FeIr2In7 (Fmm2)

The starting structure is that of OsIr2Sn7 (Fmm2), with Os replaced by Fe, and Sn replaced by In.

Method
VASP relaxed the atoms and the lattice in PBE, with PBE PAW potentials (Fe_pv, In_d, Ir), a 520 eV cutoff, Gaussian smearing of 0.1 eV and 4×4×4 k-points along the computed cell's own vectors. The spins are collinear and spin–orbit coupling is left out, so no moment has an orbital part. An atom's moment is the part within a sphere round it, so the atoms' moments needn't add up to the cell's. In a test, such moments on V to Ni lay typically 0.2 to 0.4 μB from measured ordered moments. In a test, a search of spin orders like the one below ended with antiparallel spins for three in four known antiferromagnets, and with parallel ones for seven in eight ferromagnets.

Computing times, on virtual CPUs of a shared Intel Xeon server
Method | k-points | Work | Runs | Total CPU time
PBE (VASP) | 4×4×4 | 1 cell of 20 atoms, relaxed | 5 | 5.2 h
A total includes any relaxation, mostly from another method's geometry, and further runs for band edges, spin states, other properties or references, whose cells and meshes can differ.

The PBE formation energy is against the pure elements, each relaxed by the same method, and has no fitted corrections. In a test on known compounds, such values lay typically 0.05 eV per atom from measured enthalpies, and over 0.18 in one case of ten. It doesn't show whether the crystal is stable against other compounds.

Results
Net spin moment of the 20-atom cell: PBE gives 4.30 μB
Formation energy: PBE gives −0.044 eV/atom
Volume: PBE gives 21.57 Å³ per atom

In PBE the state given has parallel spins, and no gap or one of under 0.1 eV. Its spins started with sizes of 3 μB on Fe. The crystal was first relaxed from a start with parallel spins, and one other pattern of signs was then tried at that geometry. The first state is the one given. The other had antiparallel spins that cancel, and lay 21 meV per atom of Fe above it. An order that wasn't tried may lie lower. The relaxation kept the symmetry of the atoms and their starting spins. Any distortions of under 0.02 Å were then averaged out.

Structure
The crystal is orthorhombic, Fmm2 (No. 42), with a = 9.638 Å, b = 13.397 Å, c = 13.365 Å. These and the sites are of the conventional cell, and the computed one has 20 atoms.

Element | Site | Position | Spin moment in PBE (μB)
Fe | 8c | 0, 0.3166, 0.3190 | 2.32
In | 8d | 0.3448, 0, 0.3383 | −0.04
In | 8d | 0.1572, 0, 0.1612 | 0.01
In | 16e | 0.1565, 0.3387, 0.4988 | −0.02
In | 8c | 0, 0.1224, 0.3785 | −0.02
In | 8c | 0, 0.3774, 0.1236 | −0.02
In | 8b | 1/4, 1/4, 0.2502 | −0.04
Ir | 8d | 0.3429, 0, 0.0011 | −0.04
Ir | 8c | 0, 0.1794, 0.1807 | 0.09